Relaxed structures: GaAl2As3

Films of GaAl2As3 with (100) faces were cut to different thicknesses. Each has the bulk's composition, and bare surfaces. Indices refer to the conventional cell of the ordered crystal (Pmn21). On the cubic axes of the simpler crystal in which Al and Ga aren't told apart, (100) is of the type {110}. The in-plane lattice was held at the bulk's, and all atoms relaxed.

GaAl2As3 (Pmn21), relaxed in HSE06 (our DFT code):
{"group": "Pmn2_1", "cell": {"a": 4.02, "b": 12.062, "c": 5.678}, "sites": [["Al", "2a", 0, 0.2501, 0.9997], ["Al", "2a", 0, 0.5834, 0.9998], ["As", "2a", 0, 0.0836, 0.2498], ["As", "2a", 0, 0.4167, 0.2499], ["As", "2a", 0, 0.7498, 0.2503], ["Ga", "2a", 0, 0.9169, 0.0004]]}

GaAl2As3 (Pmn21), relaxed in PBEsol (GPAW):
{"group": "Pmn2_1", "cell": {"a": 4.023, "b": 12.074, "c": 5.679}, "sites": [["Al", "2a", 0, 0.2502, 0.9997], ["Al", "2a", 0, 0.5834, 0.9998], ["As", "2a", 0, 0.0838, 0.2496], ["As", "2a", 0, 0.4168, 0.25], ["As", "2a", 0, 0.7497, 0.2505], ["Ga", "2a", 0, 0.9169, 0.0005]]}

The (100) surface of GaAl2As3 (Pmn21), 4.0 Å film, relaxed in HSE06 (our DFT code):
12
Lattice="12.0617 0 0 0 5.6781 0 0 0 15.0056" pbc="T T F"
As 3.016 4.036 6.27
As 7.038 4.035 6.283
As 11.055 4.035 6.268
Ga 1.005 3.048 7.224
Al 5.024 3.074 7.248
Al 9.047 3.065 7.245
Al 3.014 0.226 7.761
Al 7.038 0.235 7.757
Ga 11.057 0.209 7.782
As 1.006 1.196 8.738
As 5.024 1.196 8.723
As 9.046 1.197 8.736

The (100) surface of GaAl2As3 (Pmn21), 4.0 Å film, relaxed in PBEsol (GPAW):
12
Lattice="12.0736 0 0 0 5.679 0 0 0 15.0056" pbc="T T F"
As 3.02 4.028 6.249
As 11.063 4.027 6.249
As 7.045 4.027 6.264
Ga 1.005 3.056 7.24
Al 5.029 3.084 7.269
Al 9.056 3.073 7.267
Al 3.018 0.234 7.739
Al 7.045 0.245 7.736
Ga 11.069 0.216 7.765
As 5.029 1.188 8.741
As 1.01 1.188 8.757
As 9.053 1.189 8.757

The (100) surface of GaAl2As3 (Pmn21), 4.0 Å film, relaxed in r2SCAN (our DFT code):
12
Lattice="12.0448 0 0 0 5.6697 0 0 0 15.0056" pbc="T T F"
As 3.006 4.029 6.278
As 7.028 4.029 6.289
As 11.044 4.032 6.275
Ga 1.001 3.044 7.224
Al 5.015 3.068 7.245
Al 9.038 3.06 7.241
Al 3.007 0.225 7.764
Al 7.029 0.233 7.76
Ga 11.043 0.209 7.782
As 1.001 1.197 8.73
As 5.017 1.194 8.716
As 9.038 1.194 8.728

The (100) surface of GaAl2As3 (Pmn21), 6.0 Å film, relaxed in HSE06 (our DFT code):
18
Lattice="12.0617 0 0 0 5.6781 0 0 0 17.0112" pbc="T T F"
As 3.016 4.273 6.282
As 7.036 4.273 6.286
As 11.055 4.276 6.265
Ga 1.001 3.046 6.87
Al 5.027 3.061 6.891
Al 9.046 3.056 6.88
As 1.007 1.207 8.506
As 5.028 1.215 8.506
As 9.04 1.219 8.506
Al 3.021 5.423 8.506
Al 7.036 5.422 8.506
Ga 11.052 5.424 8.506
Ga 1.001 3.046 10.141
Al 5.027 3.061 10.12
Al 9.046 3.056 10.131
As 3.016 4.273 10.729
As 7.036 4.273 10.725
As 11.055 4.276 10.746

The (100) surface of GaAl2As3 (Pmn21), 6.0 Å film, relaxed in PBEsol (GPAW):
18
Lattice="12.0736 0 0 0 5.679 0 0 0 17.0112" pbc="T T F"
As 11.065 4.29 6.248
As 3.019 4.285 6.265
As 7.043 4.286 6.27
Ga 1.001 3.051 6.881
Al 5.032 3.07 6.908
Al 9.056 3.064 6.895
As 1.009 1.192 8.506
As 5.034 1.2 8.506
As 9.047 1.205 8.506
Al 3.025 5.4 8.506
Al 7.042 5.399 8.506
Ga 11.062 5.401 8.506
Ga 1.001 3.051 10.13
Al 5.032 3.07 10.104
Al 9.056 3.064 10.116
As 3.019 4.285 10.746
As 7.043 4.286 10.741
As 11.065 4.29 10.763

The (100) surface of GaAl2As3 (Pmn21), 6.0 Å film, relaxed in r2SCAN (our DFT code):
18
Lattice="12.0448 0 0 0 5.6697 0 0 0 17.0112" pbc="T T F"
As 3.007 4.263 6.285
As 7.027 4.263 6.29
As 11.043 4.272 6.269
Ga 0.998 3.044 6.871
Al 9.037 3.049 6.874
Al 5.018 3.053 6.885
As 1.003 1.211 8.506
As 5.021 1.215 8.506
As 9.032 1.22 8.506
Al 3.013 5.418 8.506
Al 7.028 5.416 8.506
Ga 11.039 5.419 8.506
Ga 0.998 3.044 10.14
Al 9.037 3.049 10.138
Al 5.018 3.053 10.126
As 3.007 4.263 10.727
As 7.027 4.263 10.722
As 11.043 4.272 10.742

The (100) surface of GaAl2As3 (Pmn21), 8.0 Å film, relaxed in HSE06 (our DFT code):
24
Lattice="12.0617 0 0 0 5.6781 0 0 0 19.0168" pbc="T T F"
As 11.056 4.28 6.249
As 3.017 4.27 6.254
As 7.037 4.275 6.262
Ga 1.002 3.107 6.97
Al 5.028 3.127 6.997
Al 9.047 3.126 6.989
Al 3.018 5.519 8.373
Al 7.037 5.521 8.378
Ga 11.056 5.53 8.384
As 1.011 1.273 8.557
As 5.027 1.277 8.56
As 9.04 1.283 8.563
As 3.022 4.122 10.454
As 7.035 4.116 10.456
As 11.051 4.112 10.46
Ga 1.006 2.69 10.632
Al 5.025 2.682 10.639
Al 9.044 2.68 10.644
Al 3.015 0.286 12.027
Al 7.033 0.288 12.02
Ga 11.06 0.268 12.047
As 1.006 1.441 12.767
As 5.025 1.436 12.755
As 9.045 1.431 12.763

The (100) surface of GaAl2As3 (Pmn21), 8.0 Å film, relaxed in PBEsol (GPAW):
24
Lattice="12.0736 0 0 0 5.679 0 0 0 19.0168" pbc="T T F"
As 3.022 4.278 6.234
As 7.043 4.283 6.243
As 11.065 4.291 6.231
Ga 1.002 3.119 6.985
Al 5.034 3.141 7.022
Al 9.055 3.14 7.012
Al 3.021 5.507 8.367
Al 7.044 5.51 8.373
Ga 11.067 5.52 8.383
As 1.015 1.264 8.562
As 5.031 1.266 8.568
As 9.047 1.274 8.569
As 3.027 4.114 10.448
As 7.042 4.105 10.449
As 11.059 4.103 10.455
Ga 1.006 2.681 10.634
Al 5.03 2.67 10.644
Al 9.052 2.667 10.649
Al 3.018 0.301 12.005
Al 7.04 0.301 11.995
Ga 11.072 0.28 12.032
As 5.031 1.444 12.774
As 9.052 1.438 12.782
As 1.009 1.451 12.785

The (100) surface of GaAl2As3 (Pmn21), 8.0 Å film, relaxed in r2SCAN (our DFT code):
24
Lattice="12.0448 0 0 0 5.6697 0 0 0 19.0168" pbc="T T F"
As 3.007 4.26 6.262
As 7.027 4.265 6.269
As 11.046 4.279 6.259
Ga 0.998 3.103 6.97
Al 5.019 3.116 6.984
Al 9.038 3.116 6.977
Al 3.012 5.512 8.377
Al 7.028 5.514 8.381
Ga 11.042 5.523 8.392
As 1.007 1.274 8.553
As 5.019 1.276 8.554
As 9.031 1.283 8.556
As 3.014 4.118 10.461
As 7.026 4.111 10.462
As 11.037 4.109 10.464
Ga 1.003 2.689 10.624
Al 5.017 2.679 10.636
Al 9.033 2.677 10.639
Al 3.006 0.282 12.039
Al 7.025 0.281 12.033
Ga 11.047 0.268 12.047
As 5.017 1.43 12.748
As 0.999 1.444 12.757
As 9.038 1.426 12.755

The (100) surface of GaAl2As3 (Pmn21), 10.0 Å film, relaxed in HSE06 (our DFT code):
30
Lattice="12.0617 0 0 0 5.6781 0 0 0 21.0224" pbc="T T F"
As 3.015 4.314 6.279
As 7.036 4.315 6.281
As 11.057 4.324 6.267
Ga 1 3.136 6.946
Al 5.027 3.154 6.97
Al 9.049 3.152 6.959
Al 3.017 5.536 8.422
Al 7.036 5.536 8.421
Ga 11.057 5.542 8.431
As 1.009 1.285 8.511
As 5.027 1.286 8.506
As 9.041 1.291 8.504
Ga 1.005 2.737 10.511
Al 5.026 2.728 10.511
Al 9.04 2.727 10.511
As 3.022 4.182 10.511
As 7.034 4.181 10.511
As 11.049 4.171 10.511
As 1.009 1.285 12.512
As 5.027 1.286 12.516
As 9.041 1.291 12.518
Al 3.017 5.536 12.6
Al 7.036 5.536 12.601
Ga 11.057 5.542 12.592
Ga 1 3.136 14.076
Al 5.027 3.154 14.052
Al 9.049 3.152 14.064
As 3.015 4.314 14.744
As 7.036 4.315 14.741
As 11.057 4.324 14.755

The (100) surface of GaAl2As3 (Pmn21), 10.0 Å film, relaxed in PBEsol (GPAW):
30
Lattice="12.0736 0 0 0 5.679 0 0 0 21.0224" pbc="T T F"
As 3.019 4.327 6.262
As 7.043 4.328 6.264
As 11.067 4.339 6.251
Ga 1 3.15 6.96
Al 5.033 3.171 6.992
Al 9.058 3.168 6.979
Al 3.02 5.524 8.42
Al 7.043 5.525 8.419
Ga 11.068 5.532 8.43
As 1.012 1.275 8.51
As 5.032 1.276 8.505
As 9.048 1.282 8.502
Ga 1.007 2.734 10.511
Al 5.03 2.719 10.511
Al 9.047 2.718 10.511
As 3.027 4.179 10.511
As 7.04 4.175 10.511
As 11.057 4.164 10.511
As 1.012 1.275 12.512
As 5.032 1.276 12.517
As 9.048 1.282 12.52
Al 3.02 5.524 12.603
Al 7.043 5.525 12.604
Ga 11.068 5.532 12.592
Al 5.033 3.171 14.03
Al 9.058 3.168 14.043
Ga 1 3.15 14.062
As 3.019 4.327 14.76
As 7.043 4.328 14.758
As 11.067 4.339 14.772

The (100) surface of GaAl2As3 (Pmn21), 10.0 Å film, relaxed in r2SCAN (our DFT code):
30
Lattice="12.0448 0 0 0 5.6697 0 0 0 21.0224" pbc="T T F"
As 3.005 4.304 6.285
As 7.027 4.303 6.287
As 11.047 4.322 6.277
Ga 0.996 3.133 6.95
Al 5.018 3.144 6.961
Al 9.04 3.144 6.952
Al 3.01 5.529 8.425
Al 7.028 5.528 8.422
Ga 11.044 5.536 8.437
As 1.005 1.287 8.513
As 5.019 1.285 8.505
As 9.032 1.29 8.503
Ga 1.002 2.736 10.511
Al 5.017 2.723 10.511
Al 9.029 2.722 10.511
As 3.015 4.175 10.511
As 7.025 4.174 10.511
As 11.035 4.167 10.511
As 1.005 1.287 12.509
As 5.019 1.285 12.517
As 9.032 1.29 12.519
Al 3.01 5.529 12.597
Al 7.028 5.528 12.6
Ga 11.044 5.536 12.585
Ga 0.996 3.133 14.072
Al 5.018 3.144 14.061
Al 9.04 3.144 14.071
As 3.005 4.304 14.737
As 7.027 4.303 14.736
As 11.047 4.322 14.745
